Relaxed structures: Ga2AlSb3

Films of Ga2AlSb3 with (100) faces were cut to different thicknesses. Each has the bulk's composition, and bare surfaces. Indices refer to the conventional cell of the ordered crystal (Imm2). On the cubic axes of the simpler crystal in which Al and Ga aren't told apart, (100) is of the type {110}. The in-plane lattice was held at the bulk's, and all atoms relaxed.

Ga2AlSb3 (Imm2), relaxed in r2SCAN (VASP):
{"group": "Imm2", "cell": {"a": 4.354, "b": 13.05, "c": 6.144}, "sites": [["Al", "2b", 0, 0.5, 0.9988], ["Ga", "4d", 0, 0.167, 0.9995], ["Sb", "2a", 0, 0, 0.2473], ["Sb", "4d", 0, 0.3327, 0.2506]]}

The (100) surface of Ga2AlSb3 (Imm2), 4.3 Å film, relaxed in r2SCAN (VASP):
12
Lattice="6.1422 0 0 0 13.047 0 0 0 15.1704" pbc="T T F"
Sb 4.888 3.275 6.216
Sb 4.869 7.615 6.215
Sb 4.888 11.954 6.216
Al 3.83 1.091 7.301
Ga 3.819 5.443 7.292
Ga 3.819 9.786 7.292
Ga 0.747 3.263 7.878
Al 0.759 7.615 7.869
Ga 0.747 11.966 7.878
Sb 1.798 1.091 8.956
Sb 1.817 5.43 8.954
Sb 1.817 9.799 8.954

The (100) surface of Ga2AlSb3 (Imm2), 6.5 Å film, relaxed in r2SCAN (VASP):
18
Lattice="6.1422 0 0 0 13.047 0 0 0 17.3403" pbc="T T F"
Sb 5.169 3.277 6.238
Sb 5.132 7.615 6.234
Sb 5.169 11.952 6.238
Al 3.829 1.091 6.928
Ga 3.814 5.436 6.926
Ga 3.814 9.793 6.926
Sb 1.81 1.091 8.67
Ga 0.218 3.264 8.67
Sb 1.809 5.434 8.67
Al 0.205 7.615 8.67
Sb 1.809 9.795 8.67
Ga 0.218 11.965 8.67
Al 3.829 1.091 10.413
Ga 3.814 5.436 10.414
Ga 3.814 9.793 10.414
Sb 5.169 3.277 11.102
Sb 5.132 7.615 11.107
Sb 5.169 11.952 11.102

The (100) surface of Ga2AlSb3 (Imm2), 8.7 Å film, relaxed in r2SCAN (VASP):
24
Lattice="6.1422 0 0 0 13.047 0 0 0 19.5103" pbc="T T F"
Sb 5.175 3.279 6.204
Sb 5.123 7.615 6.183
Sb 5.175 11.95 6.204
Al 3.908 1.091 7.023
Ga 3.881 5.436 7.015
Ga 3.881 9.793 7.015
Ga 0.342 3.266 8.543
Al 0.319 7.615 8.519
Ga 0.342 11.963 8.543
Sb 1.888 1.091 8.734
Sb 1.889 5.438 8.734
Sb 1.889 9.791 8.734
Sb 4.96 3.268 10.776
Sb 4.959 7.615 10.776
Sb 4.96 11.962 10.776
Al 3.39 1.091 10.992
Ga 3.413 5.44 10.967
Ga 3.413 9.789 10.967
Ga 0.81 3.27 12.495
Al 0.837 7.615 12.487
Ga 0.81 11.96 12.495
Sb 2.052 1.091 13.327
Sb 2.104 5.426 13.306
Sb 2.104 9.803 13.306
